Relaxed structures: Sr2CuWO6

In Sr2CuWO6, every O atom was replaced by S or Se. Each began in the structure of Sr2CuWO6, and the atoms and the lattice relaxed within its symmetry.

Sr2CuWO6 (Fm-3m), unstable to distortion according to a learned potential, relaxed in PBE (Quantum ESPRESSO):
{"group": "Fm-3m", "cell": {"a": 7.997}, "sites": [["Cu", "4a", 0, 0, 0], ["O", "24e", 0, 0, 0.2587], ["Sr", "8c", 0.25, 0.25, 0.25], ["W", "4b", 0, 0, 0.5]]}
